Pd2Ni5Au3B2 (F-43m)

The starting structure is that of Pd5Cu5B2 (F-43m), with Cu replaced by Ni, and the Pd on one of its sites replaced by Au.

VASP relaxed the atoms and the lattice in PBE, with PBE PAW potentials (B, Ni_pv, Pd, Au), a 520 eV cutoff, Gaussian smearing of 0.1 eV and 4×4×4 k-points along the computed cell's own vectors. The spins are collinear and spin–orbit coupling is left out, so no moment has an orbital part. An atom's moment is the part within a sphere round it, so the atoms' moments needn't add up to the cell's. In a test, such moments on V to Ni lay typically 0.2 to 0.4 μB from measured ordered moments. In a test, a search of spin orders like the one below ended with antiparallel spins for three in four known antiferromagnets, and with parallel ones for seven in eight ferromagnets.

Computing times, on virtual CPUs of a shared Intel Xeon server
Method | k-points | Work | Runs | Total CPU time
PBE (VASP) | 4×4×4 | 1 cell of 24 atoms, relaxed | 4 | 3.7 h
A total includes any relaxation, mostly from another method's geometry, and further runs for band edges, spin states, other properties or references, whose cells and meshes can differ.

The PBE formation energy is against the pure elements, each relaxed by the same method, and has no fitted corrections. In a test on known compounds, such values lay typically 0.05 eV per atom from measured enthalpies, and over 0.18 in one case of ten.

Net spin moment of the 24-atom cell: PBE gives 5.08 μB
Formation energy: PBE gives 0.106 eV/atom
Volume: PBE gives 12.68 Å³ per atom

In PBE the state given has parallel spins, and no gap or one of under 0.1 eV. Its spins started with sizes of 1.5 μB on Ni. The crystal was first relaxed from a start with parallel spins, and two other patterns of signs were then tried at that geometry. The first state is the one given. The nearest other had no atom with a moment of 0.1 μB or more, with a net moment of 0.00 μB for this cell, and lay 7 meV per atom of Ni above it. So small a difference leaves the true order open. The relaxation kept the symmetry of the atoms and their starting spins. Any distortions of under 0.02 Å were then averaged out.

As the formation energy is positive, the crystal is unstable against its elements in this method.

The crystal is cubic (F-43m). Its 24-atom cell in extended XYZ format, in Å:
24
Lattice="0 5.3393 5.3393 5.3393 0 5.3393 5.3393 5.3393 0" pbc="T T T"
B 4.185 6.493 6.493
B 4.185 4.185 4.185
B 6.493 4.185 6.493
B 6.493 6.493 4.185
Ni 8.886 5.339 5.339
Ni 5.339 8.886 5.339
Ni 1.792 5.339 5.339
Ni 5.339 1.792 5.339
Ni 5.339 5.339 8.886
Ni 5.339 5.339 1.792
Ni 8.89 7.128 7.128
Ni 8.89 8.89 8.89
Ni 7.128 8.89 7.128
Ni 7.128 7.128 8.89
Pd 6.346 4.332 4.332
Pd 6.346 6.346 6.346
Pd 4.332 6.346 4.332
Pd 4.332 4.332 6.346
Au 4.797 2.67 2.67
Au 2.67 4.797 2.67
Au 0.542 2.67 2.67
Au 2.67 0.542 2.67
Au 2.67 2.67 4.797
Au 2.67 2.67 0.542

Spin moments in μB, in the same order of atoms:
PBE: 0.00 0.00 0.00 0.00 0.51 0.51 0.51 0.51 0.51 0.51 0.55 0.55 0.55 0.55 −0.01 −0.01 −0.01 −0.01 0.00 0.00 0.00 0.00 0.00 0.00